Relaxed structures: BaAgP

In BaAgP, every Ba atom was replaced by Ca or Sr. Each began in the structure of BaAgP, and the atoms and the lattice relaxed within its symmetry.

BaAgP (P63/mmc), relaxed in r2SCAN+D3(BJ) (GPAW):
{"group": "P6_3/mmc", "cell": {"a": 4.487, "c": 8.885}, "sites": [["Ag", "2c", "1/3", "2/3", 0.25], ["Ba", "2a", 0, 0, 0], ["P", "2d", "1/3", "2/3", 0.75]]}

BaAgP (P63/mmc), relaxed in SCAN+rVV10 (VASP):
{"group": "P6_3/mmc", "cell": {"a": 4.469, "c": 8.9}, "sites": [["Ag", "2c", "1/3", "2/3", 0.25], ["Ba", "2a", 0, 0, 0], ["P", "2d", "1/3", "2/3", 0.75]]}

BaAgP (P63/mmc), relaxed in optB88-vdW (SIESTA):
{"group": "P6_3/mmc", "cell": {"a": 4.553, "c": 8.912}, "sites": [["Ag", "2c", "1/3", "2/3", 0.25], ["Ba", "2a", 0, 0, 0], ["P", "2d", "1/3", "2/3", 0.75]]}

CaAgP (P63/mmc), relaxed in HSE06 (VASP):
{"group": "P6_3/mmc", "cell": {"a": 4.337, "c": 7.747}, "sites": [["Ag", "2c", "1/3", "2/3", 0.25], ["Ca", "2a", 0, 0, 0], ["P", "2d", "1/3", "2/3", 0.75]]}

CaAgP (P63/mmc), relaxed in optB88-vdW (SIESTA):
{"group": "P6_3/mmc", "cell": {"a": 4.371, "c": 7.675}, "sites": [["Ag", "2c", "1/3", "2/3", 0.25], ["Ca", "2a", 0, 0, 0], ["P", "2d", "1/3", "2/3", 0.75]]}

SrAgP (P63/mmc), relaxed in SCAN+rVV10 (VASP):
{"group": "P6_3/mmc", "cell": {"a": 4.378, "c": 8.293}, "sites": [["Ag", "2c", "1/3", "2/3", 0.25], ["P", "2d", "1/3", "2/3", 0.75], ["Sr", "2a", 0, 0, 0]]}

SrAgP (P63/mmc), held on the lattice of BaAgP, relaxed in HSE06 (VASP):
{"group": "P6_3/mmc", "cell": {"a": 4.505, "c": 8.923}, "sites": [["Ag", "2c", "1/3", "2/3", 0.25], ["P", "2d", "1/3", "2/3", 0.75], ["Sr", "2a", 0, 0, 0]]}

SrAgP (P63/mmc), held on the lattice of BaAgP, relaxed in SCAN+rVV10 (VASP):
{"group": "P6_3/mmc", "cell": {"a": 4.469, "c": 8.9}, "sites": [["Ag", "2c", "1/3", "2/3", 0.25], ["P", "2d", "1/3", "2/3", 0.75], ["Sr", "2a", 0, 0, 0]]}

SrAgP (P63/mmc), held on the lattice of BaAgP, relaxed in optB88-vdW (SIESTA):
{"group": "P6_3/mmc", "cell": {"a": 4.553, "c": 8.913}, "sites": [["Ag", "2c", "1/3", "2/3", 0.25], ["P", "2d", "1/3", "2/3", 0.75], ["Sr", "2a", 0, 0, 0]]}
